Relaxed structures: GaSb

In GaSb, every Ga atom was replaced by Al or In. Each began in the structure of GaSb, and the atoms and the lattice relaxed within its symmetry.

GaSb (P63mc), relaxed in RPBE (VASP):
{"group": "P6_3mc", "cell": {"a": 4.431, "c": 7.299}, "sites": [["Ga", "2b", "1/3", "2/3", 0.0004], ["Sb", "2b", "1/3", "2/3", 0.3745]]}

GaSb (P63mc), relaxed in PBEsol (SIESTA):
{"group": "P6_3mc", "cell": {"a": 4.337, "c": 7.141}, "sites": [["Ga", "2b", "1/3", "2/3", 0.0004], ["Sb", "2b", "1/3", "2/3", 0.3745]]}

InSb (P63mc), relaxed in RPBE (VASP):
{"group": "P6_3mc", "cell": {"a": 4.738, "c": 7.792}, "sites": [["In", "2b", "1/3", "2/3", 0.0003], ["Sb", "2b", "1/3", "2/3", 0.3746]]}

AlSb (P63mc), held on the lattice of GaSb, relaxed in PBE (GPAW):
{"group": "P6_3mc", "cell": {"a": 4.377, "c": 7.215}, "sites": [["Al", "2b", "1/3", "2/3", 0.0005], ["Sb", "2b", "1/3", "2/3", 0.3744]]}

AlSb (P63mc), held on the lattice of GaSb, relaxed in PBEsol (SIESTA):
{"group": "P6_3mc", "cell": {"a": 4.337, "c": 7.14}, "sites": [["Al", "2b", "1/3", "2/3", 0.0005], ["Sb", "2b", "1/3", "2/3", 0.3744]]}
